Crystal record: CoNiCu (Cm)

The starting structure is that of Co (P6_3/mmc), with 1/3 of the Co replaced by Cu and 1/3 of the Co replaced by Ni in one ordered arrangement.

How was it computed?
Structure relaxed by PBEsol in the program VASP. Also run on that structure: r2SCAN (Quantum ESPRESSO). Relaxed separately: the machine-learned potential MACE-MPA-0.

Computing times, on virtual CPUs of a shared server
Method | k-points | One run
PBEsol (VASP) | 15×15×7 | not given
r2SCAN (Quantum ESPRESSO) | 15×15×7 | 49 min on 16 CPUs
MACE-MPA-0 | n/a | under 1 s on 1 CPU
One run is the wall time to compute the 6-atom cell from scratch, at fixed geometry with those k-points, plus any analysis of its bands, orbitals and charges, which differs between methods.

The density of states is a broadened average over interpolated bands, and can be 20% or more from the value at the Fermi level itself. The spins were started parallel, and another order may lie lower. The k-mesh alone can make changes of about 3% in the density of states, so its trend here is hardly resolved.

Where are the atoms?
The crystal is monoclinic (Cm). Its primitive cell in fractional coordinates:
a, b, c = 2.459, 4.722, 5.941 Å; α, β, γ = 104.77°, 90°, 105.1°
Co 0.8608 0.7215 0.4817
Co 0.1408 0.2817 0.5339
Ni 0.8053 0.6107 0.8538
Ni 0.5277 0.0553 0.7983
Cu 0.1947 0.3894 0.1382
Cu 0.4707 0.9414 0.194

What does the calculation predict?
Property | Method and value
Formation energy (eV/atom) | PBEsol gives 0.077, MACE-MPA-0 gives 0.064
Spin moment per atom (μB) | PBEsol gives 0.71, r2SCAN gives 0.83
Volume per atom (Å³) | PBEsol gives 10.71, MACE-MPA-0 gives 11.25
Bulk modulus (GPa) | MACE-MPA-0 gives 165
Density of states at E_F (states/eV per atom) | PBEsol gives 1.10, r2SCAN gives 0.91

It has no band gap in PBEsol, and the states at the Fermi level are mainly Co d and Ni d.

What is known of its stability?
At 0 K, MACE-MPA-0 finds no imaginary vibration in a supercell of 48 atoms. In PBEsol it is unstable against its elements.